Crystal record: LiNiNO4 (Pnma)

The starting structure is that of LiMnCO4 (P21/c), with Mn replaced by Ni, and C replaced by N.

Method
VASP relaxed the atoms and the lattice in PBE+U, with PBE PAW potentials (Li_sv, N, O, Ni_pv), a 520 eV cutoff, Gaussian smearing of 0.05 eV, U = 6.2 eV on Ni d and 7×3×2 k-points along the computed cell's own vectors. r2SCAN was run once at that geometry, with no U, from the same starting spins. The spins are collinear and spin–orbit coupling is left out, so no moment has an orbital part. An atom's moment is the part within a sphere round it, so the atoms' moments needn't add up to the cell's. In a test, such moments on V to Ni lay typically 0.2 to 0.4 μB from measured ordered moments. In a test, a search of spin orders like the one below ended with antiparallel spins for three in four known antiferromagnets, and with parallel ones for seven in eight ferromagnets.

Computing times, on virtual CPUs of a shared Intel Xeon server
Method | k-points | Work | Runs | Total CPU time
PBE+U (VASP) | 7×3×2 | 1 cell of 28 atoms, relaxed | 6 | 4.8 h
r2SCAN (VASP) | 7×3×2 | 1 cell of 28 atoms, fixed geometry | 1 | 96 min
A total includes any relaxation, mostly from another method's geometry, and further runs for band edges, spin states, other properties or references, whose cells and meshes can differ.

The atoms moved far, or the cell changed much in shape, as it relaxed. So its bonds may not be those of the starting structure. The PBE+U formation energy is against the pure elements, each relaxed by the same method but with no U on Ni. It includes the fitted corrections of Wang et al. (2021) that the Materials Project uses: −0.687 eV for each O and −2.541 eV for each Ni. In a test on known compounds, such values lay typically 0.05 eV per atom from measured enthalpies, and over 0.18 in one case of ten. It doesn't show whether the crystal is stable against other compounds.

Structure
The crystal is orthorhombic, Pnma (No. 62), with a = 9.292 Å, b = 3.703 Å, c = 9.625 Å. These and the sites are of the conventional cell, and the computed one has 28 atoms.

Element | Site | Position | Spin moment in PBE+U (μB) | Spin moment in r2SCAN (μB)
Li | 4c | 0.2212, 3/4, 0.0765 | 0.00 | 0.00
N | 4c | 0.1121, 1/4, 0.8567 | 0.00 | −0.01
O | 4c | 0.0119, 3/4, 0.1990 | 0.02 | 0.04
O | 4c | 0.1098, 1/4, 0.4731 | 0.11 | 0.20
O | 4c | 0.2246, 1/4, 0.7822 | 0.02 | 0.02
O | 4c | 0.1230, 1/4, 0.9876 | 0.00 | 0.00
Ni | 4c | 0.0719, 3/4, 0.4131 | 1.78 | 1.66

Results
Property | Method and value
Net spin moment of the 28-atom cell | PBE+U gives 8.00 μB, r2SCAN gives 8.00 μB
Formation energy | PBE+U gives −1.221 eV/atom
Volume | PBE+U gives 11.83 Å³ per atom

In PBE+U the state given has parallel spins, and a gap at the computed k-points. Its spins started with sizes of 3 μB on Ni. The crystal was first relaxed from a start with parallel spins, and two other patterns of signs were then tried at that geometry. The first state is the one given. The nearest other had antiparallel spins that cancel, and lay within 1 meV per atom of Ni of it, above or below. So small a difference leaves the true order open. The relaxation kept the symmetry of the atoms and their starting spins. Any distortions of under 0.02 Å were then averaged out. The crystal started in the space group P21/c and ended in Pnma.